Cubic Cs2AgPbF6 from first principles

The starting structure is a calculated one from the Open Quantum Materials Database.

Our DFT code relaxed the cell in r2SCAN, with our DFT code's soft PAW datasets, plane waves to 500 eV, Gaussian smearing of 0.1 eV. A copy was also relaxed with the hybrid HSE06 (our DFT code) and PBEsol (our DFT code).

Computing times, on virtual CPUs of a shared AMD EPYC server
Method | k-points | One run
r2SCAN (our DFT code) | 6×6×6 | 24 s on 1 CPU
r2SCAN (VASP) | 6×6×6 | not given
PBEsol (our DFT code) | 6×6×6 | 18 s on 1 CPU
TM (VASP) | 6×6×6 | not given
LAK (VASP) | 6×6×6 | not given
HSE06 (our DFT code) | 6×6×6 | 40 s on 6 CPUs
HSE06 (VASP) | 6×6×6 | not given
One run is the wall time to compute the 10-atom cell from scratch, at fixed geometry with those k-points, plus any analysis of its bands, orbitals and charges, which differs between methods. HSE06 (VASP) takes its exact exchange from every second k-point along each axis.

HSE06 tends to make a metal's bands too wide and its moments too large, so a GGA is often nearer to measurement. The density of states is a broadened average over interpolated bands, and can be 20% or more from the value at the Fermi level itself.

The crystal is cubic (Fm-3m). Its primitive cell in JSON:
{"lattice_angstrom": [[-3.2582, 3.2582, 4.6078], [3.2582, -3.2582, 4.6078], [3.2582, 3.2582, -4.6078]], "species": ["F", "F", "F", "F", "F", "F", "Ag", "Cs", "Cs", "Pb"], "fractional": [[0.2494, 0.7494, 0.5], [0.7506, 0.2506, 0.5], [0.2494, 0.2506, 0.5], [0.7506, 0.7494, 0.5], [0.7506, 0.2506, 0.0011], [0.2494, 0.7494, 0.9989], [0.0, 0.5, 0.5], [0.25, 0.25, 0.0], [0.75, 0.75, 0.0], [0.5, 0.0, 0.5]]}

At 0 K, r2SCAN finds no imaginary vibration at the zone centre, though the machine-learned potential SevenNet-l3i5 finds it unstable, with imaginary vibration in a supercell of 80 atoms (down to 72i cm⁻¹).

Property | r2SCAN | HSE06 | PBEsol
Formation energy (eV/atom) | −2.400 | −2.207 | −2.186
Volume per atom (Å³) | 19.57 | 20.18 | 19.33
Bulk modulus (GPa) | n/a | 41 | 53
Density of states at E_F (states/eV per atom) | 0.15 | 0.17 | 0.15
Shear modulus (GPa) | n/a | 13 | 15
Debye temperature from elasticity (K) | n/a | 187 | 199

It has no band gap in r2SCAN, and the states at the Fermi level are mainly F p and Ag d. It has none in HSE06 either.